Relaxed structures: Ga4Se3Te3

One point defect at a time was put into Ga4Se3Te3: Se vacancy (site 2 of 3); Ga-on-Te antisite (site 2 of 3); Se-on-Te antisite (site 2 of 3). The perfect cell has 30 atoms. Its lattice was held, and the atoms relaxed.

Ga4Se3Te3 (Cm), relaxed in r2SCAN:
{"group": "Cm", "cell": {"a": 13.346, "b": 4.081, "c": 11.794, "beta": 115.17}, "sites": [["Ga", "2a", 0.1549, 0, 0.5875], ["Ga", "2a", 0.1563, 0, 0.0783], ["Ga", "2a", 0.3391, 0.5, 0.9331], ["Ga", "2a", 0.3453, 0.5, 0.4275], ["Se", "2a", 0.001, 0, 0.1235], ["Se", "2a", 0.1644, 0.5, 0.9561], ["Se", "2a", 0.4961, 0.5, 0.626], ["Te", "2a", 0.1543, 0.5, 0.4432], ["Te", "2a", 0.343, 0, 0.7921], ["Te", "2a", 0.3456, 0, 0.2827]]}

Ga4Se3Te3 (Cm), relaxed in PBEsol:
{"group": "Cm", "cell": {"a": 13.165, "b": 4.046, "c": 11.519, "beta": 114.9}, "sites": [["Ga", "2a", 0.1548, 0, 0.5876], ["Ga", "2a", 0.1556, 0, 0.0787], ["Ga", "2a", 0.339, 0.5, 0.9336], ["Ga", "2a", 0.346, 0.5, 0.4284], ["Se", "2a", 0.0006, 0, 0.1306], ["Se", "2a", 0.1591, 0.5, 0.9499], ["Se", "2a", 0.4963, 0.5, 0.6331], ["Te", "2a", 0.1499, 0.5, 0.4367], ["Te", "2a", 0.3482, 0, 0.7906], ["Te", "2a", 0.3505, 0, 0.2809]]}

A neutral Se vacancy (site 2 of 3) in Ga4Se3Te3 (Cm), 30-atom cell, relaxed in r2SCAN:
29
Lattice="6.6728 -6.1212 0.005 6.6728 6.1212 0.005 -5.0239 0 10.6709" pbc="T T T"
Ga 8.865 -1.84 0.571
Ga 1.883 0.224 0.798
Se 6.212 1.527 1.074
Se 6.519 -2.07 1.155
Ga 7.623 3.356 1.211
Se 6.322 5.551 1.321
Te 2.92 -3.82 2.865
Te 3.234 0.121 3.082
Te 3.242 4.187 3.057
Ga 9.09 0.167 4.466
Te 6.469 -4.153 4.641
Ga 2.435 2.153 4.568
Ga 2.494 -1.941 4.669
Te 6.479 -0.038 4.78
Te 6.536 3.93 4.885
Ga 5.842 -2.157 6.25
Ga -0.943 -0.065 6.212
Ga 5.73 1.896 6.441
Se 3.424 -5.957 6.595
Se 3.397 2.125 6.719
Se 3.557 -1.965 6.763
Te 0.633 -0.198 8.322
Te 0.653 3.975 8.433
Te 6.923 1.627 8.805
Ga -0.094 1.854 9.786
Ga -0.042 -2.153 10.008
Se 4.149 -4.041 10.052
Se -2.496 -1.783 10.205
Ga 5.953 -0.591 10.17

A neutral Se vacancy (site 2 of 3) in Ga4Se3Te3 (Cm), 30-atom cell, relaxed in PBEsol:
29
Lattice="6.5825 -6.0697 0.0355 6.5825 6.0697 0.0355 -4.9069 0 10.4212" pbc="T T T"
Ga 8.74 -1.805 0.581
Ga 1.841 0.239 0.773
Se 6.129 1.469 1.129
Se 6.413 -2.042 1.228
Ga 7.504 3.337 1.273
Se 6.19 5.532 1.374
Te 2.955 -3.775 2.799
Te 3.256 0.109 3.01
Te 3.275 4.136 2.998
Ga 8.999 0.169 4.41
Te 6.361 -4.134 4.492
Ga 2.409 2.121 4.486
Ga 2.489 -1.92 4.619
Te 6.386 -0.05 4.635
Te 6.447 3.876 4.752
Ga 5.809 -2.154 6.144
Ga -0.921 -0.073 6.071
Ga 5.665 1.859 6.333
Se 3.364 -5.894 6.537
Se 3.538 -1.931 6.726
Se 3.33 2.094 6.659
Te 0.726 -0.199 8.116
Te 0.777 3.958 8.242
Te 6.933 1.61 8.645
Ga -0.032 1.848 9.577
Se 4.114 -3.986 9.782
Ga -0.01 -2.122 9.804
Se -2.461 -1.771 9.916
Ga 5.926 -0.576 9.977

A neutral Ga-on-Te antisite (site 2 of 3) in Ga4Se3Te3 (Cm), 30-atom cell, spin-polarized, relaxed in r2SCAN:
30
Lattice="6.6728 -6.1212 0.005 6.6728 6.1212 0.005 -5.0239 0 10.6709" pbc="T T T"
Ga 8.361 -2.05 0.829
Ga 8.361 2.05 0.829
Ga 1.82 0 0.864
Se 6.041 -2.028 1.312
Se -0.54 0 1.293
Se 6.041 2.028 1.312
Te 3.19 -4.084 3.016
Te 3.19 4.084 3.016
Ga 2.753 0 3.128
Ga 9.053 0 4.512
Ga 2.594 -1.982 4.601
Ga 2.594 1.982 4.601
Te 6.579 -4.071 4.732
Te 6.388 0 4.722
Te 6.579 4.071 4.732
Ga -0.899 0 6.207
Ga 5.827 -2.065 6.307
Ga 5.827 2.065 6.307
Se 10.111 0 6.626
Se 3.518 -2.175 6.757
Se 3.518 2.175 6.757
Te 0.546 0 8.43
Te 0.644 -4.099 8.468
Te 0.644 4.099 8.468
Ga -0.181 -2.059 9.94
Ga -0.181 2.059 9.94
Ga 6.51 0 9.993
Se 4.057 -4.047 10.155
Se 4.054 0 10.208
Se 4.057 4.047 10.155

A neutral Ga-on-Te antisite (site 2 of 3) in Ga4Se3Te3 (Cm), 30-atom cell, spin-polarized, relaxed in PBEsol:
30
Lattice="6.5825 -6.0697 0.0355 6.5825 6.0697 0.0355 -4.9069 0 10.4212" pbc="T T T"
Ga 8.227 -2.028 0.86
Ga 1.806 0 0.867
Ga 8.227 2.028 0.86
Se -0.558 0 1.349
Se 5.904 -2.005 1.39
Se 5.904 2.005 1.39
Te 3.234 -4.066 2.942
Te 3.234 4.066 2.942
Ga 2.873 0 3.077
Ga 2.618 -1.977 4.527
Ga 8.929 0 4.456
Ga 2.618 1.977 4.527
Te 6.512 -4.033 4.576
Te 6.258 0 4.587
Te 6.512 4.033 4.576
Ga -0.859 0 6.042
Ga 5.777 -2.061 6.199
Ga 5.777 2.061 6.199
Se 9.974 0 6.585
Se 3.478 -2.237 6.707
Se 3.478 2.237 6.707
Te 0.638 0 8.227
Te 0.739 -4.07 8.285
Te 0.739 4.07 8.285
Ga -0.147 -2.04 9.729
Ga -0.147 2.04 9.729
Ga 6.455 0 9.834
Se 3.997 -4.013 9.9
Se 3.993 0 9.943
Se 3.997 4.013 9.9

A neutral Se-on-Te antisite (site 2 of 3) in Ga4Se3Te3 (Cm), 30-atom cell, relaxed in r2SCAN:
30
Lattice="6.6728 -6.1212 0.005 6.6728 6.1212 0.005 -5.0239 0 10.6709" pbc="T T T"
Ga 8.373 -2.035 0.85
Ga 8.373 2.035 0.85
Ga 1.727 0 0.957
Se 6.073 -2.028 1.326
Se 6.073 2.028 1.326
Se -0.595 0 1.353
Te 3.201 -4.055 3.015
Te 3.201 4.055 3.015
Se 3.031 0 3.069
Ga 2.46 -1.966 4.501
Ga 2.46 1.966 4.501
Ga 9.129 0 4.557
Te 6.507 -4.091 4.729
Te 6.496 0 4.69
Te 6.507 4.091 4.729
Ga 5.802 -2.028 6.251
Ga -0.897 0 6.268
Ga 5.802 2.028 6.251
Se 3.479 -2.003 6.621
Se 3.479 2.003 6.621
Se 10.133 0 6.685
Te 0.593 -4.075 8.455
Te 0.593 0 8.451
Te 0.593 4.075 8.455
Ga -0.159 -2.034 9.968
Ga 6.544 0 9.981
Ga -0.159 2.034 9.968
Se 4.09 0 10.217
Se -2.599 -2.007 10.274
Se -2.599 2.007 10.274

A neutral Se-on-Te antisite (site 2 of 3) in Ga4Se3Te3 (Cm), 30-atom cell, relaxed in PBEsol:
30
Lattice="6.5825 -6.0697 0.0355 6.5825 6.0697 0.0355 -4.9069 0 10.4212" pbc="T T T"
Ga 8.253 -2.017 0.873
Ga 8.253 2.017 0.873
Ga 1.699 0 0.953
Se 5.958 -2.009 1.398
Se -0.62 0 1.396
Se 5.958 2.009 1.398
Te 3.243 -4.023 2.948
Te 3.243 4.023 2.948
Se 3.077 0 3.007
Ga 2.452 -1.952 4.428
Ga 2.452 1.952 4.428
Ga 9.026 0 4.508
Te 6.411 -4.056 4.591
Te 6.398 0 4.55
Te 6.411 4.056 4.591
Ga 5.751 -2.009 6.147
Ga -0.864 0 6.133
Ga 5.751 2.009 6.147
Se 3.431 -1.988 6.57
Se 3.431 1.988 6.57
Se 9.989 0 6.659
Te 0.704 -4.041 8.261
Te 0.698 0 8.256
Te 0.704 4.041 8.261
Ga -0.11 -2.018 9.759
Ga 6.502 0 9.802
Ga -0.11 2.018 9.759
Se 4.028 -4.08 10.016
Se 4.047 0 9.952
Se 4.028 4.08 10.016
